Relaxed structures: Mg2TiO4

Biaxial strain was applied to Mg2TiO4 in the (001) plane. Positive strain is tensile. The atoms and the rest of the lattice relaxed, so that the only stress is the imposed one.

Mg2TiO4 (Imma), -1.5% biaxial strain in the (001) plane, relaxed in PBEsol (VASP):
{"group": "Imma", "cell": {"a": 5.84, "b": 5.871, "c": 8.616}, "sites": [["Mg", "4c", 0.25, 0.25, 0.25], ["Mg", "4e", 0, 0.25, 0.863], ["O", "8h", 0, 0.0117, 0.2764], ["O", "8i", 0.2288, 0.25, 0.4957], ["Ti", "4b", 0, 0, 0.5]]}

Mg2TiO4 (Imma), +1.5% biaxial strain in the (001) plane, relaxed in PBEsol (VASP):
{"group": "Imma", "cell": {"a": 6.017, "b": 6.05, "c": 8.323}, "sites": [["Mg", "4d", 0.25, 0.25, 0.75], ["Mg", "4e", 0, 0.25, 0.1352], ["O", "8h", 0, 0.0175, 0.7303], ["O", "8i", 0.2207, 0.25, 0.4996], ["Ti", "4b", 0, 0, 0.5]]}

Mg2TiO4 (Imma), +3% biaxial strain in the (001) plane, relaxed in PBEsol (VASP):
{"group": "Imma", "cell": {"a": 6.106, "b": 6.139, "c": 8.167}, "sites": [["Mg", "4d", 0.25, 0.25, 0.75], ["Mg", "4e", 0, 0.25, 0.1344], ["O", "8h", 0, 0.0204, 0.734], ["O", "8i", 0.2169, 0.25, 0.4968], ["Ti", "4b", 0, 0, 0.5]]}

Mg2TiO4 (Imma), +3% biaxial strain in the (001) plane, other dimensions held, relaxed in PBEsol (VASP):
{"group": "Imma", "cell": {"a": 6.106, "b": 6.139, "c": 8.472}, "sites": [["Mg", "4d", 0.25, 0.25, 0.75], ["Mg", "4e", 0, 0.25, 0.1371], ["O", "8h", 0, 0.0173, 0.7277], ["O", "8i", 0.2191, 0.25, 0.4995], ["Ti", "4b", 0, 0, 0.5]]}
